Relaxed structures: LiO2Cl

In LiO2Cl, every Cl atom was replaced by Br or I. Each began in the structure of LiO2Cl, and the atoms and the lattice relaxed within its symmetry.

LiO2Cl (Cmcm), relaxed in rev-vdW-DF2 (VASP):
{"group": "Cmcm", "cell": {"a": 5.219, "b": 6.995, "c": 6.081}, "sites": [["Cl", "4c", 0, 0.3969, 0.25], ["Li", "4a", 0, 0, 0], ["O", "8g", 0.2499, 0.026, 0.25]]}

LiO2Cl (Cmcm), relaxed in r2SCAN+D3(BJ) (VASP):
{"group": "Cmcm", "cell": {"a": 5.177, "b": 6.885, "c": 5.986}, "sites": [["Cl", "4c", 0, 0.3927, 0.25], ["Li", "4a", 0, 0, 0], ["O", "8g", 0.2483, 0.4774, 0.75]]}

LiO2Cl (Cmcm), relaxed in HSE06+D3(BJ) (VASP):
{"group": "Cmcm", "cell": {"a": 5.132, "b": 6.98, "c": 5.996}, "sites": [["Cl", "4c", 0, 0.3832, 0.25], ["Li", "4a", 0, 0, 0], ["O", "8g", 0.2464, 0.4901, 0.75]]}

LiO2Cl (Cmcm), relaxed in LDA (SIESTA) (doubtful: it relaxed to a cell whose proportions differ from the given one's by over 8%):
{"group": "Cmcm", "cell": {"a": 5.166, "b": 6.396, "c": 5.797}, "sites": [["Cl", "4c", 0, 0.4248, 0.25], ["Li", "4a", 0, 0, 0], ["O", "8g", 0.2472, 0.0672, 0.25]]}

LiO2Br (Cmcm), relaxed in r2SCAN+D3(BJ) (VASP):
{"group": "Cmcm", "cell": {"a": 5.382, "b": 7.089, "c": 6.061}, "sites": [["Br", "4c", 0, 0.3824, 0.25], ["Li", "4a", 0, 0, 0], ["O", "8g", 0.2393, 0.0266, 0.25]]}

LiO2Br (Cmcm), relaxed in HSE06+D3(BJ) (VASP):
{"group": "Cmcm", "cell": {"a": 5.344, "b": 7.068, "c": 6.038}, "sites": [["Br", "4c", 0, 0.3808, 0.25], ["Li", "4a", 0, 0, 0], ["O", "8g", 0.2418, 0.0248, 0.25]]}

LiO2I (Cmcm), relaxed in r2SCAN+D3(BJ) (VASP):
{"group": "Cmcm", "cell": {"a": 5.537, "b": 7.468, "c": 6.099}, "sites": [["I", "4c", 0, 0.3542, 0.25], ["Li", "4a", 0, 0, 0], ["O", "8g", 0.2352, 0.0101, 0.25]]}

LiO2I (Cmcm), relaxed in HSE06+D3(BJ) (VASP):
{"group": "Cmcm", "cell": {"a": 5.509, "b": 7.282, "c": 6.064}, "sites": [["I", "4c", 0, 0.3567, 0.25], ["Li", "4a", 0, 0, 0], ["O", "8g", 0.2366, 0.0158, 0.25]]}

LiO2I (Cmcm), relaxed in LDA (SIESTA) (doubtful: it relaxed to a cell whose proportions differ from the given one's by over 8%):
{"group": "Cmcm", "cell": {"a": 5.661, "b": 6.713, "c": 6.098}, "sites": [["I", "4c", 0, 0.3832, 0.25], ["Li", "4a", 0, 0, 0], ["O", "8g", 0.2202, 0.0556, 0.25]]}

LiO2Br (Cmcm), held on the lattice of LiO2Cl, relaxed in rev-vdW-DF2 (VASP):
{"group": "Cmcm", "cell": {"a": 5.22, "b": 6.992, "c": 6.08}, "sites": [["Br", "4c", 0, 0.3832, 0.25], ["Li", "4a", 0, 0, 0], ["O", "8g", 0.2347, 0.036, 0.25]]}

LiO2Br (Cmcm), held on the lattice of LiO2Cl, relaxed in r2SCAN+D3(BJ) (VASP):
{"group": "Cmcm", "cell": {"a": 5.176, "b": 6.889, "c": 5.988}, "sites": [["Br", "4c", 0, 0.3758, 0.25], ["Li", "4a", 0, 0, 0], ["O", "8g", 0.2372, 0.0293, 0.25]]}

LiO2Br (Cmcm), held on the lattice of LiO2Cl, relaxed in HSE06+D3(BJ) (VASP):
{"group": "Cmcm", "cell": {"a": 5.132, "b": 6.982, "c": 5.996}, "sites": [["Br", "4c", 0, 0.3709, 0.25], ["Li", "4a", 0, 0, 0], ["O", "8g", 0.2393, 0.0216, 0.25]]}
